Relaxed structures: Nb2CN

The amount of Ti in Nb2CN was varied, by putting it in place of one Nb atom in cells of 28, 16 and 8 atoms. In each cell the atoms and the lattice relaxed.

Nb2CN (R-3m), relaxed in r2SCAN:
{"group": "R-3m", "cell": {"a": 3.15, "c": 15.469}, "sites": [["C", "3b", 0, 0, 0.5], ["N", "3a", 0, 0, 0], ["Nb", "6c", 0, 0, 0.2435]]}

Ti substituting for Nb in Nb2CN (R-3m), 7.14% Ti, relaxed in r2SCAN:
{"group": "R3", "cell": {"a": 8.311, "c": 15.425}, "sites": [["C", "3a", 0, 0, 0.3576], ["C", "9b", 0.0463, 0.8135, 0.0253], ["C", "9b", 0.1429, 0.4279, 0.3569], ["N", "3a", 0, 0, 0.8572], ["N", "9b", 0.0474, 0.809, 0.5238], ["N", "9b", 0.1449, 0.4311, 0.8563], ["Nb", "3a", 0, 0, 0.6135], ["Nb", "9b", 0.0456, 0.8092, 0.2793], ["Nb", "9b", 0.0486, 0.8086, 0.7671], ["Nb", "9b", 0.1425, 0.4266, 0.1008], ["Nb", "9b", 0.1431, 0.4295, 0.6133], ["Ti", "3a", 0, 0, 0.1033]]}

Ti substituting for Nb in Nb2CN (R-3m), 7.14% Ti, relaxed in PBE:
{"group": "R3", "cell": {"a": 8.325, "c": 15.447}, "sites": [["C", "3a", 0, 0, 0.0711], ["C", "9b", 0.0483, 0.2387, 0.7383], ["C", "9b", 0.1464, 0.7131, 0.07], ["N", "3a", 0, 0, 0.5713], ["N", "9b", 0.0471, 0.2356, 0.239], ["N", "9b", 0.1423, 0.714, 0.5714], ["Nb", "3a", 0, 0, 0.8153], ["Nb", "9b", 0.0465, 0.2373, 0.4821], ["Nb", "9b", 0.0489, 0.2396, 0.994], ["Nb", "9b", 0.1418, 0.7149, 0.3278], ["Nb", "9b", 0.1427, 0.7123, 0.8162], ["Ti", "3a", 0, 0, 0.3257]]}

Ti substituting for Nb in Nb2CN (R-3m), 12.5% Ti, relaxed in r2SCAN:
{"group": "R3m", "cell": {"a": 6.268, "c": 15.41}, "sites": [["C", "3a", 0, 0, 0.0002], ["C", "9b", 0.1705, 0.341, 0.3346], ["N", "3a", 0, 0, 0.4999], ["N", "9b", 0.003, 0.5015, 0.4992], ["Nb", "3a", 0, 0, 0.2549], ["Nb", "9b", 0.0028, 0.5014, 0.2557], ["Nb", "9b", 0.1689, 0.3379, 0.0764], ["Ti", "3a", 0, 0, 0.7471]]}

Ti substituting for Nb in Nb2CN (R-3m), 12.5% Ti, relaxed in PBE:
{"group": "R3m", "cell": {"a": 6.278, "c": 15.434}, "sites": [["C", "3a", 0, 0, 0.9997], ["C", "9b", 0.0065, 0.5032, 0.9988], ["N", "3a", 0, 0, 0.5001], ["N", "9b", 0.1682, 0.3363, 0.8341], ["Nb", "3a", 0, 0, 0.7453], ["Nb", "9b", 0.0032, 0.5016, 0.2563], ["Nb", "9b", 0.1673, 0.3346, 0.0779], ["Ti", "3a", 0, 0, 0.2536]]}

Ti substituting for Nb in Nb2CN (R-3m), 25% Ti, relaxed in r2SCAN:
8
Lattice="3.1174 0 0 -1.5587 -2.6998 0 -1.5587 0.8999 -10.2263" pbc="T T T"
Nb -1.559 -0.9 -8.917
C 0 0 -7.694
Nb 0 -1.8 -6.485
N 1.559 -0.9 -5.1
Nb 0 0 -3.733
C 0 -1.8 -2.486
Ti 1.559 -0.9 -1.34
N 0 0 -0.038

Ti substituting for Nb in Nb2CN (R-3m), 25% Ti, relaxed in PBE:
8
Lattice="3.1235 0 0 -1.5617 -2.705 0 -1.5617 0.9017 -10.2421" pbc="T T T"
Nb -1.562 -0.902 -8.934
C 0 0 -7.705
Nb 0 -1.803 -6.49
N 1.562 -0.902 -5.108
Nb 0 0 -3.742
C 0 -1.803 -2.491
Ti 1.562 -0.902 -1.34
N 0 0 -0.038
